Relaxed structures: NbTaC2

In NbTaC2, every C atom was replaced by B, Si or Ge. Each began in the structure of NbTaC2, and the atoms and the lattice relaxed within its symmetry.

NbTaB2 (P4/mmm), held on the lattice of NbTaC2, relaxed in PBE (GPAW):
{"group": "P4/mmm", "cell": {"a": 3.17, "c": 4.464}, "sites": [["B", "1b", 0, 0, 0.5], ["B", "1c", 0.5, 0.5, 0], ["Nb", "1d", 0.5, 0.5, 0.5], ["Ta", "1a", 0, 0, 0]]}
